Relaxed structures: NiCuTe

Hydrostatic pressure was applied to NiCuTe. The atoms and the lattice relaxed at each pressure.

NiCuTe (F-43m), relaxed in TM (VASP):
{"group": "F-43m", "cell": {"a": 5.761}, "sites": [["Cu", "4a", 0, 0, 0], ["Ni", "4c", 0.25, 0.25, 0.25], ["Te", "4b", 0, 0, 0.5]]}

NiCuTe (F-43m), relaxed in HSE06 (our DFT code):
{"group": "F-43m", "cell": {"a": 5.824}, "sites": [["Cu", "4a", 0, 0, 0], ["Ni", "4c", 0.25, 0.25, 0.25], ["Te", "4b", 0, 0, 0.5]]}

NiCuTe (F-43m), at 5 GPa, relaxed in r2SCAN (our DFT code):
{"group": "F-43m", "cell": {"a": 5.749}, "sites": [["Cu", "4a", 0, 0, 0], ["Ni", "4c", 0.25, 0.25, 0.25], ["Te", "4b", 0, 0, 0.5]]}

NiCuTe (F-43m), at 5 GPa, relaxed in PBEsol (our DFT code):
{"group": "F-43m", "cell": {"a": 5.713}, "sites": [["Cu", "4a", 0, 0, 0], ["Ni", "4c", 0.25, 0.25, 0.25], ["Te", "4b", 0, 0, 0.5]]}

NiCuTe (F-43m), at 5 GPa, relaxed in LDA (VASP):
{"group": "F-43m", "cell": {"a": 5.669}, "sites": [["Cu", "4a", 0, 0, 0], ["Ni", "4c", 0.25, 0.25, 0.25], ["Te", "4b", 0, 0, 0.5]]}

NiCuTe (F-43m), at 5 GPa, relaxed in TM (VASP):
{"group": "F-43m", "cell": {"a": 5.696}, "sites": [["Cu", "4a", 0, 0, 0], ["Ni", "4c", 0.25, 0.25, 0.25], ["Te", "4b", 0, 0, 0.5]]}

NiCuTe (F-43m), at 5 GPa, relaxed in HSE06 (our DFT code):
{"group": "F-43m", "cell": {"a": 5.745}, "sites": [["Cu", "4a", 0, 0, 0], ["Ni", "4c", 0.25, 0.25, 0.25], ["Te", "4b", 0, 0, 0.5]]}

NiCuTe (F-43m), at 10 GPa, relaxed in r2SCAN (our DFT code):
{"group": "F-43m", "cell": {"a": 5.685}, "sites": [["Cu", "4a", 0, 0, 0], ["Ni", "4c", 0.25, 0.25, 0.25], ["Te", "4b", 0, 0, 0.5]]}

NiCuTe (F-43m), at 10 GPa, relaxed in PBEsol (our DFT code):
{"group": "F-43m", "cell": {"a": 5.652}, "sites": [["Cu", "4a", 0, 0, 0], ["Ni", "4c", 0.25, 0.25, 0.25], ["Te", "4b", 0, 0, 0.5]]}

NiCuTe (F-43m), at 10 GPa, relaxed in LDA (VASP):
{"group": "F-43m", "cell": {"a": 5.613}, "sites": [["Cu", "4a", 0, 0, 0], ["Ni", "4c", 0.25, 0.25, 0.25], ["Te", "4b", 0, 0, 0.5]]}

NiCuTe (F-43m), at 10 GPa, relaxed in TM (VASP):
{"group": "F-43m", "cell": {"a": 5.639}, "sites": [["Cu", "4a", 0, 0, 0], ["Ni", "4c", 0.25, 0.25, 0.25], ["Te", "4b", 0, 0, 0.5]]}

NiCuTe (F-43m), at 10 GPa, relaxed in HSE06 (our DFT code):
{"group": "F-43m", "cell": {"a": 5.681}, "sites": [["Cu", "4a", 0, 0, 0], ["Ni", "4c", 0.25, 0.25, 0.25], ["Te", "4b", 0, 0, 0.5]]}

NiCuTe (F-43m), at 15 GPa, relaxed in r2SCAN (our DFT code):
{"group": "F-43m", "cell": {"a": 5.63}, "sites": [["Cu", "4a", 0, 0, 0], ["Ni", "4c", 0.25, 0.25, 0.25], ["Te", "4b", 0, 0, 0.5]]}

NiCuTe (F-43m), at 15 GPa, relaxed in PBEsol (our DFT code):
{"group": "F-43m", "cell": {"a": 5.6}, "sites": [["Cu", "4a", 0, 0, 0], ["Ni", "4c", 0.25, 0.25, 0.25], ["Te", "4b", 0, 0, 0.5]]}

NiCuTe (F-43m), at 15 GPa, relaxed in LDA (VASP):
{"group": "F-43m", "cell": {"a": 5.564}, "sites": [["Cu", "4a", 0, 0, 0], ["Ni", "4c", 0.25, 0.25, 0.25], ["Te", "4b", 0, 0, 0.5]]}

NiCuTe (F-43m), at 15 GPa, relaxed in TM (VASP):
{"group": "F-43m", "cell": {"a": 5.592}, "sites": [["Cu", "4a", 0, 0, 0], ["Ni", "4c", 0.25, 0.25, 0.25], ["Te", "4b", 0, 0, 0.5]]}

NiCuTe (F-43m), at 15 GPa, relaxed in HSE06 (our DFT code):
{"group": "F-43m", "cell": {"a": 5.625}, "sites": [["Cu", "4a", 0, 0, 0], ["Ni", "4c", 0.25, 0.25, 0.25], ["Te", "4b", 0, 0, 0.5]]}

NiCuTe (F-43m), at 20 GPa, relaxed in r2SCAN (our DFT code):
{"group": "F-43m", "cell": {"a": 5.583}, "sites": [["Cu", "4a", 0, 0, 0], ["Ni", "4c", 0.25, 0.25, 0.25], ["Te", "4b", 0, 0, 0.5]]}

NiCuTe (F-43m), at 20 GPa, relaxed in PBEsol (our DFT code):
{"group": "F-43m", "cell": {"a": 5.554}, "sites": [["Cu", "4a", 0, 0, 0], ["Ni", "4c", 0.25, 0.25, 0.25], ["Te", "4b", 0, 0, 0.5]]}

NiCuTe (F-43m), at 20 GPa, relaxed in LDA (VASP):
{"group": "F-43m", "cell": {"a": 5.521}, "sites": [["Cu", "4a", 0, 0, 0], ["Ni", "4c", 0.25, 0.25, 0.25], ["Te", "4b", 0, 0, 0.5]]}

NiCuTe (F-43m), at 20 GPa, relaxed in TM (VASP):
{"group": "F-43m", "cell": {"a": 5.546}, "sites": [["Cu", "4a", 0, 0, 0], ["Ni", "4c", 0.25, 0.25, 0.25], ["Te", "4b", 0, 0, 0.5]]}

NiCuTe (F-43m), at 20 GPa, relaxed in HSE06 (our DFT code):
{"group": "F-43m", "cell": {"a": 5.577}, "sites": [["Cu", "4a", 0, 0, 0], ["Ni", "4c", 0.25, 0.25, 0.25], ["Te", "4b", 0, 0, 0.5]]}
